Hexagonal MnCu4Zn from first principles

The starting structure is that of MnCu4In (Cmc21), with In replaced by Zn.

Method
VASP relaxed the atoms and the lattice in PBE, with PBE PAW potentials (Mn_pv, Cu, Zn), a 520 eV cutoff, Gaussian smearing of 0.1 eV and 6×6×4 k-points along the computed cell's own vectors. The spins are collinear and spin–orbit coupling is left out, so no moment has an orbital part. An atom's moment is the part within a sphere round it, so the atoms' moments needn't add up to the cell's. In a test, such moments on V to Ni lay typically 0.2 to 0.4 μB from measured ordered moments. In a test, a search of spin orders like the one below ended with antiparallel spins for three in four known antiferromagnets, and with parallel ones for seven in eight ferromagnets.

Computing times, on virtual CPUs of a shared Intel Xeon server
Method | k-points | Work | Runs | Total CPU time
PBE (VASP) | 6×6×4 | 1 cell of 12 atoms, relaxed | 6 | 4 h
A total includes any relaxation, mostly from another method's geometry, and further runs for band edges, spin states, other properties or references, whose cells and meshes can differ.

The PBE formation energy is against the pure elements, each relaxed by the same method, and has no fitted corrections. In a test on known compounds, such values lay typically 0.05 eV per atom from measured enthalpies, and over 0.18 in one case of ten.

Structure
The crystal is hexagonal, P63mc (No. 186), with a = 4.849 Å, c = 7.806 Å. These and the sites are of the conventional cell, and the computed one has 12 atoms.

Element | Site | Position | Spin moment in PBE (μB)
Mn | 2b | 2/3, 1/3, 0.0650 | 3.82
Cu | 6c | 0.1702, 0.3403, 0.2499 | 0.00
Cu | 2a | 0, 0, 0.4991 | 0.00
Zn | 2b | 2/3, 1/3, 0.4402 | −0.05

Results
Property | Method and value
Net spin moment of the 12-atom cell | PBE gives 7.65 μB
Formation energy | PBE gives 0.085 eV/atom
Volume | PBE gives 13.24 Å³ per atom

In PBE the state given has parallel spins, and no gap or one of under 0.1 eV. Its spins started with sizes of 4 μB on Mn. The crystal was first relaxed from a start with parallel spins, and two other patterns of signs were then tried at that geometry. The first state is the one given. The nearest other had antiparallel spins that cancel, and lay 32 meV per atom of Mn above it. An order that wasn't tried may lie lower. The relaxation kept the symmetry of the atoms and their starting spins. Any distortions of under 0.02 Å were then averaged out. The crystal started in the space group Cmc21 and ended in P63mc.

As the formation energy is positive, the crystal is unstable against its elements in this method.